Relaxed structures from a DFT study of interstitial K in HfO2 (Pca21)

They can include metastable forms and reference structures, such as a clean host or a free molecule. Learned potentials proposed many of the starting structures, and made any amorphous part.

A periodic cell (Hf64KO128, charge -1), relaxed in r2SCAN:
193
Lattice="0 10.0601 10.1175 0 10.0601 -10.1175 -10.4923 10.0601 0" pbc="T T T"
O -1.212 10.358 -8.936
O -3.852 14.897 -8.85
O -6.469 15.27 -8.857
O -7.137 17.933 -8.362
O -1.944 12.933 -8.291
Hf -0.06 9.149 -7.845
Hf -5.433 13.921 -7.589
Hf -8.049 16.277 -7.616
Hf -2.803 11.232 -7.547
O -1.423 10.029 -6.373
O -9.366 20.033 -6.427
O -4.049 14.881 -6.323
O -6.695 15.297 -6.328
O -8.729 17.465 -6.067
O -3.318 12.213 -5.757
O -5.953 12.932 -5.784
O -0.733 12.853 -5.804
O -3.329 17.245 -5.75
O -8.587 22.301 -5.769
O -5.988 17.906 -5.701
Hf -5.093 11.242 -5.053
Hf -2.441 13.912 -5.057
Hf -7.688 13.917 -5.04
Hf -5.057 16.231 -5.038
Hf -10.327 21.262 -5.048
Hf -2.452 8.893 -4.887
Hf -7.688 18.752 -4.853
O -0.48 8.112 -4.654
Hf -9.848 16.438 -4.573
O -1.182 5.248 -3.825
O -3.873 9.885 -3.776
O -6.457 10.24 -3.796
O -1.302 10.396 -3.781
O -3.808 14.907 -3.803
O -6.407 15.249 -3.783
O -1.196 15.28 -3.811
O -9.083 19.929 -3.801
O -3.817 19.945 -3.783
O -6.434 20.308 -3.768
O -9.08 24.963 -3.791
O -9.024 14.777 -3.651
O -4.527 12.239 -3.258
O -7.125 12.882 -3.271
O -9.77 22.294 -3.258
O -1.931 12.968 -3.216
O -4.552 17.26 -3.218
O -1.924 17.951 -3.247
O -7.159 22.974 -3.226
O -7.145 18.086 -2.953
O -2.134 8.043 -2.878
Hf -0.16 3.89 -2.527
Hf -2.795 6.189 -2.492
Hf -5.413 8.892 -2.528
Hf -0.243 8.859 -2.537
Hf -8.033 11.228 -2.546
Hf -2.798 11.26 -2.51
Hf -5.399 13.903 -2.514
Hf -0.161 13.909 -2.539
Hf -2.786 16.259 -2.535
O -9.922 17.038 -2.541
Hf -5.357 18.984 -2.474
Hf -8.032 21.271 -2.52
Hf -7.981 16.314 -2.424
O -1.4 5.234 -1.264
O -4.04 9.879 -1.254
O -6.658 10.236 -1.272
O -1.39 10.274 -1.266
O -3.999 14.898 -1.286
O -1.39 15.289 -1.283
O -9.262 19.902 -1.282
O -9.269 24.949 -1.267
O -9.23 14.845 -1.192
O -6.584 15.262 -1.244
O -3.998 19.959 -1.235
O -6.611 20.362 -1.236
O -0.714 17.964 -0.75
O -8.562 27.327 -0.789
O -0.712 2.899 -0.716
O -5.941 7.883 -0.736
O -8.543 12.24 -0.745
O -3.334 12.24 -0.704
O -5.953 12.907 -0.712
O -0.689 12.916 -0.738
O -3.32 17.25 -0.711
O -8.572 22.282 -0.711
O -3.327 22.319 -0.716
O -5.943 23.007 -0.689
O -3.333 7.152 -0.613
O -5.884 18 -0.629
O -0.686 7.981 -0.533
O -8.443 17.201 -0.465
Hf -10.281 11.319 -0.087
Hf -2.45 3.883 0.019
Hf -5.082 6.203 0.023
Hf -7.677 8.861 -0.027
Hf -2.456 8.881 0
Hf -5.08 11.231 0.02
Hf -7.707 13.94 0.013
Hf -2.41 13.901 -0.016
Hf -5.094 16.249 -0.032
Hf -10.283 16.302 -0.033
Hf -2.453 18.937 -0.01
Hf -7.669 18.969 0.028
Hf -10.322 21.264 -0.01
Hf -5.061 21.32 0.02
Hf -7.711 23.977 0.005
Hf -10.321 26.331 -0.045
O -1.211 5.239 1.249
O -9.031 9.969 1.182
O -3.886 14.845 1.221
O -3.851 9.864 1.28
O -6.454 10.241 1.267
O -1.226 10.251 1.262
O -9.09 14.899 1.296
O -6.472 15.302 1.274
O -1.207 15.323 1.257
O -9.086 19.938 1.256
O -3.821 19.945 1.28
O -6.453 20.341 1.281
O -9.1 24.999 1.279
O -9.736 27.491 1.596
O -1.901 12.866 1.737
O -9.793 12.25 1.774
O -4.562 12.224 1.828
O -7.189 12.926 1.816
O -4.587 17.268 1.798
O -1.909 17.979 1.773
O -9.797 22.285 1.812
O -4.543 22.292 1.842
O -7.18 22.985 1.816
O -4.579 7.181 1.867
O -1.971 7.917 1.877
O -9.828 17.245 1.879
O -7.182 18.01 1.899
Hf -2.978 16.2 2.444
Hf -0.175 3.866 2.512
Hf -2.806 6.209 2.535
Hf -0.199 8.883 2.522
Hf -2.807 11.227 2.522
Hf -5.476 13.903 2.542
Hf -8.064 16.286 2.526
Hf -5.42 18.983 2.539
Hf -8.059 21.297 2.532
Hf -5.449 8.893 2.56
Hf -8.009 11.247 2.579
Hf -0.208 13.864 2.594
K -0.633 16.893 3.452
O -1.76 14.914 3.588
O -1.431 5.205 3.79
O -4.052 9.851 3.814
O -6.67 10.218 3.808
O -1.433 10.247 3.791
O -9.326 14.897 3.81
O -4.216 15.011 3.757
O -6.75 15.263 3.806
O -9.292 19.933 3.782
O -4.067 19.96 3.813
O -6.673 20.321 3.8
O -9.344 25.047 3.868
O -3.359 12.24 4.317
O -5.98 12.899 4.34
O -3.153 17.267 4.341
O -5.908 17.963 4.348
O -8.575 22.309 4.339
O -0.71 7.897 4.356
O -0.694 12.867 4.371
O -8.569 17.26 4.367
Hf -7.695 18.942 5.048
Hf -2.456 8.884 5.058
Hf -5.103 11.21 5.06
Hf -7.726 13.913 5.072
Hf -2.482 13.872 5.116
Hf -10.327 16.272 5.054
Hf -5.112 16.279 5.096
Hf -10.314 21.27 5.074
O -1.207 10.239 6.31
O -3.846 14.904 6.314
O -6.452 15.27 6.32
O -9.064 19.916 6.304
O -7.148 17.937 6.845
O -4.527 12.246 6.862
O -1.887 12.91 6.899
O -9.791 17.258 6.869
O -4.546 17.259 6.868
O -9.794 22.26 6.9
Hf -0.17 8.888 7.577
Hf -2.782 11.243 7.601
Hf -5.424 13.909 7.598
Hf -8.037 16.263 7.573
O -1.396 10.261 8.826
O -4.035 14.91 8.847
O -6.664 15.281 8.848
O -9.274 19.929 8.822

A periodic cell (Hf32KO64, atomic moments summing to 0.9 μB), relaxed in r2SCAN:
97
Lattice="10.4923 0 0 5.2462 -10.0601 0 5.2462 0 -10.1175" pbc="T T T"
Hf 15.931 -8.88 -10.091
Hf 10.65 -8.821 -10.071
Hf 13.302 -6.161 -10.111
Hf 10.61 -3.835 -10.067
Hf 15.936 -3.81 -10.045
O 14.677 -10.059 -8.922
O 17.086 -5.32 -8.894
O 19.83 -9.827 -8.786
O 11.896 -5.269 -8.822
O 9.284 -4.937 -8.845
O 14.529 -4.812 -8.799
O 12.039 -0.164 -8.83
O 6.873 -0.287 -8.676
O 8.602 -2.423 -8.56
O 13.828 -7.192 -8.353
O 11.183 -7.89 -8.279
O 8.55 -7.196 -8.306
O 11.201 -2.913 -8.3
O 13.768 -2.18 -8.261
O 16.408 -7.934 -8.249
O 6.046 -2.868 -8.209
Hf 15.526 -6.245 -7.565
Hf 7.681 -4.168 -7.619
Hf 12.926 -3.887 -7.582
Hf 4.917 -1.189 -7.56
Hf 10.553 -1.157 -7.609
Hf 18.212 -8.852 -7.537
Hf 10.315 -6.223 -7.537
Hf 12.906 -8.666 -7.423
Hf 7.804 -1.42 -7.022
O 14.307 -9.869 -6.423
O 8.994 -9.904 -6.284
O 6.43 -5.339 -6.322
O 11.672 -5.189 -6.3
O 9.05 -4.936 -6.296
O 14.311 -4.844 -6.288
O 6.305 -0.069 -6.335
O 11.682 -0.174 -6.248
O 9.685 -2.311 -6.089
O 7.094 -3.015 -5.956
O 9.721 -7.226 -5.764
O 14.931 -7.245 -5.788
O 12.359 -2.81 -5.8
O 7.127 -7.892 -5.715
O 12.336 -7.78 -5.723
O 4.5 -2.166 -5.723
Hf 5.424 -3.849 -5.06
Hf 10.617 -3.799 -5.091
Hf 10.62 -8.866 -4.972
Hf 15.846 -8.901 -4.997
Hf 7.995 -6.223 -4.986
Hf 13.26 -6.126 -4.977
Hf 13.235 -1.152 -4.995
K 8.022 -1.455 -4.442
O 9.195 -9.793 -3.78
O 6.613 -5.173 -3.783
O 11.873 -5.105 -3.786
O 14.512 -4.775 -3.776
O 9.218 -4.69 -3.76
O 11.901 -0.128 -3.724
O 11.727 -10.027 -3.64
O 14.614 -9.747 -3.604
O 6.043 -2.763 -3.296
O 11.122 -2.724 -3.325
O 5.977 -7.797 -3.249
O 11.214 -7.707 -3.241
O 8.573 -7.105 -3.183
O 13.814 -7.125 -3.208
O 3.329 -2.12 -3.219
Hf 7.689 -8.807 -2.509
Hf 12.948 -8.846 -2.493
Hf 5.074 -6.147 -2.529
Hf 10.323 -6.103 -2.499
Hf 12.922 -3.796 -2.522
Hf 5.093 -1.086 -2.549
Hf 7.659 -3.826 -2.374
Hf 10.373 -1.08 -2.362
O 8.582 -2.051 -2.309
O 9.119 -9.8 -1.286
O 11.717 -5.16 -1.26
O 3.813 -4.808 -1.263
O 14.369 -9.745 -1.152
O 6.446 -5.188 -1.246
O 9.109 -4.763 -1.191
O 6.481 -0.199 -1.198
O 1.27 -0.105 -1.166
O 1.893 -2.799 -0.79
O 4.568 -2.171 -0.804
O 12.406 -7.871 -0.701
O 7.162 -7.828 -0.691
O 4.561 -7.163 -0.706
O 9.808 -7.159 -0.691
O 7.134 -2.951 -0.508
O 9.997 -1.991 -0.339
Hf 8.093 -1.206 -0.066
Hf 2.875 -1.147 -0.086
Hf 13.297 -6.214 -0.045

A periodic cell (Hf32KO64, atomic moments summing to 0.9 μB), relaxed in r2SCAN:
97
Lattice="10.4923 0 0 5.2462 -10.0601 0 5.2462 0 -10.1175" pbc="T T T"
Hf 10.617 -8.908 -10.107
Hf 10.664 -3.861 -10.099
Hf 15.748 -3.751 -10.011
O 14.496 -9.858 -8.867
O 11.855 -5.321 -8.91
O 14.573 -5.069 -8.874
O 9.276 -4.849 -8.853
O 14.048 -2.706 -8.921
O 11.896 -0.182 -8.937
O 19.778 -10.058 -8.839
O 17.154 -5.213 -8.844
O 6.672 -0.207 -8.848
O 16.431 -7.893 -8.356
O 11.132 -7.956 -8.279
O 13.79 -7.253 -8.31
O 8.568 -7.216 -8.344
O 5.992 -2.859 -8.265
O 11.235 -2.896 -8.283
O 8.553 -2.191 -8.333
Hf 12.984 -4.122 -7.655
Hf 12.93 -8.875 -7.581
Hf 15.6 -6.254 -7.571
Hf 10.294 -6.235 -7.597
Hf 7.716 -3.897 -7.598
Hf 10.191 -1.161 -7.608
Hf 18.142 -8.814 -7.531
Hf 5.236 -1.156 -7.549
K 13.006 -1.488 -7.378
O 11.523 -0.053 -6.354
O 14.237 -9.904 -6.336
O 11.705 -5.272 -6.34
O 6.475 -5.224 -6.33
O 14.368 -4.861 -6.321
O 9.092 -4.849 -6.329
O 6.443 -0.176 -6.3
O 9.069 -9.835 -6.239
O 12.385 -7.89 -5.76
O 7.117 -7.819 -5.787
O 9.759 -7.202 -5.787
O 14.99 -7.219 -5.792
O 7.15 -2.854 -5.812
O 4.534 -2.185 -5.816
O 9.778 -2.182 -5.802
O 12.468 -2.949 -5.61
Hf 5.409 -3.882 -5.079
Hf 10.69 -3.852 -5.078
Hf 10.634 -8.876 -5.038
Hf 15.871 -8.852 -5.038
Hf 8.049 -6.179 -5.049
Hf 13.269 -6.2 -5.048
Hf 8.018 -1.194 -5.046
Hf 13.353 -1.246 -4.799
O 14.52 -9.857 -3.82
O 6.646 -5.221 -3.808
O 11.875 -5.242 -3.782
O 9.284 -4.829 -3.792
O 14.508 -4.834 -3.792
O 6.671 -0.174 -3.8
O 11.935 -0.144 -3.798
O 9.335 -9.922 -3.728
O 11.177 -7.873 -3.251
O 8.563 -7.207 -3.262
O 13.818 -7.193 -3.264
O 5.944 -2.845 -3.329
O 11.225 -2.821 -3.294
O 8.57 -2.17 -3.291
O 5.946 -7.876 -3.225
O 3.353 -2.191 -3.109
Hf 12.923 -8.854 -2.55
Hf 7.683 -3.862 -2.559
Hf 10.34 -1.147 -2.604
Hf 7.701 -8.863 -2.489
Hf 5.058 -6.194 -2.515
Hf 10.311 -6.186 -2.51
Hf 12.868 -3.898 -2.477
Hf 5.142 -1.208 -2.466
O 9.076 -9.891 -1.256
O 14.332 -9.826 -1.292
O 6.431 -5.213 -1.283
O 3.799 -4.843 -1.258
O 9.012 -4.84 -1.257
O 1.192 -0.195 -1.272
O 6.476 -0.159 -1.297
O 11.636 -5.192 -1.247
O 7.057 -2.798 -0.88
O 9.79 -2.167 -0.948
O 12.38 -7.855 -0.759
O 9.742 -7.248 -0.766
O 7.123 -7.926 -0.702
O 4.525 -7.205 -0.714
O 1.856 -2.861 -0.691
O 4.534 -2.17 -0.667
Hf 8.089 -1.214 -0.163
Hf 10.664 -8.913 -0.012
Hf 8.048 -6.26 -0.027
Hf 13.243 -6.186 -0.003
Hf 2.771 -1.189 -0.029

A periodic cell (Hf32KO64, charge -1, atomic moments summing to 1.6 μB), relaxed in r2SCAN:
97
Lattice="10.4923 0 0 5.2462 -10.0601 0 5.2462 0 -10.1175" pbc="T T T"
Hf 13.276 -6.198 -10.101
Hf 8.04 -1.172 -10.107
O 14.403 -9.689 -8.96
O 19.793 -9.872 -8.864
O 17.096 -5.303 -8.855
O 14.511 -4.813 -8.875
O 6.629 -0.22 -8.861
O 12.001 -0.086 -8.941
O 11.879 -5.198 -8.815
O 9.286 -4.793 -8.84
O 11.271 -2.699 -8.461
O 8.615 -7.251 -8.398
O 11.187 -7.917 -8.295
O 16.413 -7.91 -8.29
O 13.761 -7.159 -8.273
O 5.882 -2.884 -8.284
O 8.593 -2.097 -8.288
O 13.82 -2.139 -8.274
Hf 10.361 -0.874 -7.834
Hf 7.519 -3.911 -7.673
Hf 12.911 -8.898 -7.584
Hf 18.226 -8.861 -7.614
Hf 15.512 -6.213 -7.592
Hf 12.95 -3.831 -7.606
Hf 5.077 -1.153 -7.605
Hf 10.291 -6.256 -7.509
K 9.909 -3.325 -6.674
O 8.69 -5.263 -6.544
O 14.367 -9.943 -6.357
O 11.716 -0.163 -6.388
O 9.096 -9.86 -6.346
O 6.257 -5.118 -6.346
O 14.223 -4.849 -6.322
O 6.471 -0.188 -6.339
O 11.615 -5.167 -6.221
O 12.416 -2.764 -5.851
O 7.153 -7.884 -5.812
O 12.421 -7.896 -5.768
O 15.019 -7.227 -5.775
O 7.347 -2.878 -5.756
O 4.581 -2.148 -5.759
O 9.808 -7.264 -5.733
Hf 10.694 -8.922 -5.05
Hf 15.914 -8.918 -5.078
Hf 13.31 -1.123 -5.08
Hf 8.013 -6.272 -4.992
Hf 13.291 -6.224 -5.042
Hf 5.396 -3.832 -5.023
Hf 8.117 -1.17 -4.948
O 10.046 -1.947 -4.695
Hf 11.101 -3.732 -4.529
O 9.286 -9.864 -3.817
O 14.475 -9.734 -3.781
O 6.678 -5.215 -3.801
O 14.57 -4.858 -3.803
O 9.353 -4.835 -3.84
O 6.66 -0.207 -3.811
O 11.915 -0.185 -3.813
O 11.979 -5.374 -3.623
O 6.009 -7.877 -3.295
O 11.202 -7.936 -3.216
O 8.615 -7.221 -3.192
O 13.857 -7.194 -3.226
O 5.937 -2.879 -3.23
O 3.315 -2.132 -3.231
O 8.399 -2.039 -2.937
O 11.158 -3.027 -2.611
Hf 10.264 -1.184 -2.568
Hf 7.709 -8.91 -2.516
Hf 12.961 -8.88 -2.526
Hf 5.108 -6.229 -2.538
Hf 10.347 -6.219 -2.508
Hf 7.71 -3.868 -2.514
Hf 5.086 -1.162 -2.538
Hf 13.054 -3.848 -2.396
O 9.115 -9.873 -1.303
O 14.358 -9.866 -1.274
O 6.506 -5.248 -1.262
O 9.111 -4.837 -1.282
O 1.23 -0.222 -1.291
O 6.476 -0.199 -1.288
O 11.76 -5.269 -1.202
O 3.934 -4.886 -1.248
O 7.176 -7.906 -0.711
O 12.429 -7.879 -0.727
O 4.569 -7.233 -0.749
O 9.788 -7.168 -0.683
O 7.198 -2.92 -0.693
O 4.549 -2.17 -0.748
O 9.823 -2.111 -0.598
O 2.032 -2.954 -0.472
Hf 10.665 -3.856 -0.063
Hf 5.419 -8.916 -0.012
Hf 10.694 -8.85 -0.049
Hf 13.326 -6.206 -0.004
Hf 5.446 -3.847 0.001
Hf 8.065 -1.205 -0.028

A periodic cell (Hf32KO64, charge +1), relaxed in HSE06:
97
Lattice="10.4923 0 0 5.2462 -10.0601 0 5.2462 0 -10.1175" pbc="T T T"
Hf 8.089 -1.234 -10.048
K 13.759 -8.303 -9.26
O 11.909 -5.242 -8.953
O 9.654 -0.186 -9.039
O 17.161 -5.23 -8.871
O 14.503 -5.002 -8.923
O 9.287 -4.84 -8.899
O 12.113 -0.118 -8.89
O 19.901 -9.905 -8.844
O 6.813 -0.135 -8.74
O 11.242 -2.881 -8.383
O 16.298 -7.909 -8.328
O 11.246 -7.848 -8.31
O 8.578 -7.205 -8.344
O 5.965 -2.868 -8.337
O 8.602 -2.244 -8.291
O 13.877 -2.231 -8.337
Hf 18.226 -8.871 -7.569
Hf 10.311 -6.169 -7.632
Hf 7.702 -3.884 -7.608
Hf 12.963 -3.907 -7.639
Hf 5.094 -1.202 -7.567
Hf 15.593 -6.206 -7.483
Hf 10.391 -1.267 -7.549
O 13.65 -6.997 -7.295
Hf 12.661 -8.793 -7.083
O 14.263 -9.856 -6.385
O 11.719 -5.22 -6.381
O 9.103 -4.838 -6.362
O 14.412 -4.704 -6.351
O 9.016 -9.882 -6.308
O 6.496 -5.205 -6.341
O 11.686 -0.179 -6.335
O 6.292 -0.149 -6.175
O 12.368 -2.852 -5.874
O 7.171 -7.88 -5.812
O 9.798 -7.207 -5.838
O 7.143 -2.829 -5.814
O 4.526 -2.146 -5.771
O 9.761 -2.177 -5.742
O 15.23 -7.058 -5.479
O 12.308 -7.959 -5.322
Hf 8.047 -6.19 -5.089
Hf 13.356 -6.191 -5.149
Hf 10.676 -3.88 -5.072
Hf 5.409 -3.842 -5.08
Hf 13.252 -1.217 -5.079
Hf 15.937 -8.883 -5.04
Hf 8.029 -1.189 -5.033
Hf 10.477 -8.855 -4.866
O 14.522 -9.862 -3.826
O 11.896 -5.256 -3.846
O 6.655 -5.22 -3.843
O 9.262 -4.845 -3.844
O 14.501 -4.833 -3.835
O 6.62 -0.216 -3.765
O 11.887 -0.207 -3.79
O 9.189 -9.932 -3.745
O 8.623 -7.252 -3.349
O 11.208 -2.871 -3.276
O 5.961 -2.843 -3.288
O 3.327 -2.212 -3.291
O 5.963 -7.94 -3.233
O 13.792 -7.174 -3.215
O 8.598 -2.123 -3.25
O 11.107 -7.999 -3.027
Hf 12.983 -8.906 -2.582
Hf 5.05 -6.239 -2.605
Hf 12.953 -3.888 -2.562
Hf 7.689 -3.797 -2.634
Hf 7.692 -8.889 -2.523
Hf 10.343 -6.205 -2.54
Hf 5.055 -1.197 -2.536
Hf 10.369 -1.162 -2.528
O 6.448 -5.138 -1.389
O 9.131 -4.728 -1.382
O 14.377 -9.859 -1.28
O 11.728 -5.241 -1.289
O 3.856 -4.858 -1.31
O 6.55 -0.294 -1.288
O 9.108 -9.82 -1.24
O 1.256 -0.159 -1.215
O 7.111 -7.715 -0.854
O 4.527 -2.218 -0.813
O 12.498 -7.92 -0.728
O 4.572 -7.184 -0.727
O 9.762 -7.129 -0.728
O 1.949 -2.898 -0.723
O 7.216 -2.901 -0.734
O 9.863 -2.165 -0.733
Hf 7.973 -5.929 -0.27
Hf 10.88 -8.977 -0.099
Hf 5.404 -3.84 -0.057
Hf 5.418 -8.87 0.001
Hf 13.31 -6.192 -0.036
Hf 10.712 -3.872 -0.003
Hf 8.124 -1.216 -0.015

A periodic cell (Hf32KO64, charge -1), relaxed in HSE06:
97
Lattice="10.4923 0 0 5.2462 -10.0601 0 5.2462 0 -10.1175" pbc="T T T"
Hf 8.071 -1.175 -10.11
O 19.778 -9.869 -8.863
O 14.521 -9.753 -8.911
O 17.085 -5.29 -8.887
O 9.279 -4.785 -8.859
O 14.509 -4.824 -8.9
O 11.95 -0.096 -8.93
O 11.866 -5.208 -8.843
O 6.66 -0.207 -8.849
O 11.235 -2.719 -8.472
O 8.61 -7.248 -8.392
O 11.192 -7.929 -8.289
O 16.429 -7.886 -8.316
O 13.758 -7.19 -8.299
O 5.855 -2.881 -8.273
O 8.59 -2.098 -8.261
O 13.804 -2.145 -8.313
Hf 10.437 -0.926 -7.828
Hf 7.5 -3.905 -7.705
Hf 12.92 -8.912 -7.557
Hf 18.233 -8.872 -7.564
Hf 15.509 -6.217 -7.619
Hf 12.934 -3.838 -7.638
Hf 5.028 -1.149 -7.578
Hf 10.29 -6.256 -7.537
K 9.849 -3.27 -6.66
O 8.724 -5.222 -6.551
O 6.278 -5.144 -6.367
O 11.642 -0.108 -6.415
O 9.092 -0.002 -6.359
O 9.064 -9.91 -6.316
O 14.222 -4.847 -6.338
O 6.442 -0.211 -6.312
O 11.621 -5.154 -6.247
O 12.258 -2.673 -6.066
O 7.151 -7.874 -5.801
O 12.419 -7.92 -5.768
O 9.805 -7.267 -5.762
O 15 -7.256 -5.814
O 7.339 -2.887 -5.753
O 4.534 -2.199 -5.71
Hf 15.913 -8.921 -5.071
Hf 13.284 -6.221 -5.06
Hf 10.641 -8.942 -5.05
Hf 8.032 -6.253 -5.009
Hf 5.411 -3.87 -5.029
Hf 13.288 -1.378 -4.864
Hf 8.058 -1.178 -4.912
O 10.031 -1.954 -4.681
Hf 11.151 -3.691 -4.587
O 9.293 -9.893 -3.783
O 14.462 -9.737 -3.794
O 6.673 -5.222 -3.814
O 14.578 -4.868 -3.814
O 9.326 -4.819 -3.846
O 6.651 -0.186 -3.791
O 11.903 -0.201 -3.804
O 11.971 -5.348 -3.667
O 6.011 -7.891 -3.292
O 11.199 -7.92 -3.221
O 8.621 -7.222 -3.214
O 13.86 -7.18 -3.244
O 5.933 -2.877 -3.232
O 3.341 -2.03 -2.949
O 8.374 -2.007 -2.913
Hf 10.279 -1.199 -2.569
Hf 7.727 -8.923 -2.528
Hf 12.97 -8.855 -2.536
Hf 5.116 -6.23 -2.546
Hf 10.346 -6.184 -2.54
Hf 7.727 -3.87 -2.535
O 11.068 -3.106 -2.542
Hf 5.145 -1.139 -2.476
Hf 13.024 -3.822 -2.437
O 9.154 -9.814 -1.263
O 14.393 -9.845 -1.286
O 6.529 -5.249 -1.29
O 3.956 -4.855 -1.277
O 9.115 -4.83 -1.292
O 1.262 -0.236 -1.285
O 6.524 -0.162 -1.263
O 11.791 -5.282 -1.228
O 7.186 -7.913 -0.719
O 12.451 -7.866 -0.732
O 4.586 -7.214 -0.744
O 9.799 -7.134 -0.697
O 7.214 -2.923 -0.696
O 4.623 -2.101 -0.645
O 9.84 -2.076 -0.592
O 2.058 -2.96 -0.449
Hf 10.711 -8.79 -0.065
Hf 10.674 -3.846 -0.106
Hf 5.44 -8.919 -0.014
Hf 8.032 -6.196 -0.005
Hf 13.344 -6.189 -0.017
Hf 5.446 -3.855 -0.032
Hf 8.084 -1.198 -0.044

A periodic cell (Hf32KO64, charge -2, net moment 1 μB), relaxed in HSE06:
97
Lattice="10.4923 0 0 5.2462 -10.0601 0 5.2462 0 -10.1175" pbc="T T T"
Hf 15.891 -8.897 -10.061
Hf 13.283 -6.165 -10.077
Hf 18.546 -6.23 -10.112
Hf 10.667 -8.868 -10.049
Hf 10.549 -3.762 -9.992
Hf 15.954 -3.808 -10.046
O 17.113 -5.277 -8.863
O 19.763 -9.82 -8.782
O 11.93 -5.243 -8.792
O 9.345 -5.03 -8.825
O 14.559 -4.798 -8.783
O 8.778 -2.607 -8.791
O 6.691 -0.188 -8.813
O 11.967 -0.169 -8.837
O 9.255 -0.016 -8.821
O 11.189 -7.864 -8.287
O 8.539 -7.219 -8.264
O 13.845 -7.179 -8.327
O 11.271 -2.895 -8.269
O 6.137 -2.784 -8.32
O 13.808 -2.175 -8.265
O 16.391 -7.945 -8.23
Hf 7.752 -4.074 -7.582
Hf 12.963 -3.871 -7.566
Hf 18.197 -8.875 -7.534
Hf 10.345 -6.241 -7.506
Hf 15.55 -6.23 -7.547
Hf 10.522 -1.173 -7.547
Hf 4.975 -1.146 -7.544
Hf 12.92 -8.746 -7.427
Hf 7.795 -1.382 -7.345
O 14.411 -9.839 -6.354
O 9.025 -9.872 -6.271
O 6.465 -5.349 -6.295
O 11.709 -5.201 -6.282
O 9.078 -4.943 -6.262
O 14.35 -4.827 -6.274
O 6.334 -0.026 -6.347
O 11.727 -0.198 -6.244
O 9.69 -2.389 -6.119
O 7.028 -2.964 -5.995
O 12.385 -2.834 -5.77
O 7.135 -7.912 -5.704
O 12.362 -7.781 -5.703
O 9.736 -7.215 -5.721
O 14.97 -7.2 -5.741
O 4.502 -2.147 -5.732
Hf 5.461 -3.83 -5.068
Hf 10.619 -3.824 -5.084
Hf 10.646 -8.86 -4.976
Hf 15.833 -8.92 -5.014
Hf 7.989 -6.225 -4.983
Hf 13.286 -6.134 -4.975
Hf 13.25 -1.155 -5.006
K 8.022 -1.391 -4.59
O 9.192 -9.789 -3.774
O 6.613 -5.171 -3.759
O 11.867 -5.136 -3.771
O 14.51 -4.775 -3.747
O 9.216 -4.71 -3.74
O 11.883 -0.135 -3.748
O 11.74 -10.031 -3.64
O 14.605 -9.73 -3.574
O 6.035 -2.755 -3.314
O 11.116 -2.742 -3.341
O 5.968 -7.79 -3.234
O 11.203 -7.727 -3.205
O 8.559 -7.109 -3.165
O 13.793 -7.119 -3.178
O 3.318 -2.121 -3.236
Hf 5.09 -1.085 -2.569
Hf 12.945 -8.852 -2.469
Hf 7.664 -8.815 -2.513
Hf 5.066 -6.148 -2.487
Hf 10.305 -6.115 -2.478
Hf 12.923 -3.813 -2.537
Hf 7.635 -3.82 -2.368
O 8.554 -2.062 -2.404
Hf 10.344 -1.106 -2.385
O 9.122 -9.779 -1.26
O 6.402 -5.166 -1.208
O 11.706 -5.174 -1.245
O 3.775 -4.801 -1.222
O 9.083 -4.774 -1.175
O 6.468 -0.193 -1.194
O 1.251 -0.1 -1.227
O 14.351 -9.768 -1.137
O 12.337 -2.788 -0.861
O 4.577 -2.156 -0.884
O 12.375 -7.891 -0.654
O 7.153 -7.822 -0.694
O 4.537 -7.189 -0.696
O 9.806 -7.159 -0.662
O 7.111 -2.925 -0.515
O 9.956 -2.011 -0.396
Hf 2.851 -1.188 -0.12
Hf 8.075 -1.201 -0.036
